Relaxed structures: Co3Pb2

In Co3Pb2, every Co atom was replaced by Fe or Ni. Each began in the structure of Co3Pb2, and the atoms and the lattice relaxed within its symmetry.

Co3Pb2 (R-3m), spin-polarized, relaxed in LDA (CP2K):
{"group": "R-3m", "cell": {"a": 5.311, "c": 19.142}, "sites": [["Co", "18h", 0.0158, 0.5079, 0.1171], ["Pb", "6c", 0, 0, 0.1008], ["Pb", "6c", 0, 0, 0.3311]]}

Fe3Pb2 (R-3m), spin-polarized, relaxed in LDA (CP2K):
{"group": "R-3m", "cell": {"a": 5.321, "c": 19.715}, "sites": [["Fe", "18h", 0.0199, 0.5099, 0.1163], ["Pb", "6c", 0, 0, 0.1004], ["Pb", "6c", 0, 0, 0.3298]]}

Ni3Pb2 (R-3m), relaxed in LDA (CP2K):
{"group": "R-3m", "cell": {"a": 5.266, "c": 19.456}, "sites": [["Ni", "18h", 0.0175, 0.5087, 0.1121], ["Pb", "6c", 0, 0, 0.1105], ["Pb", "6c", 0, 0, 0.3288]]}
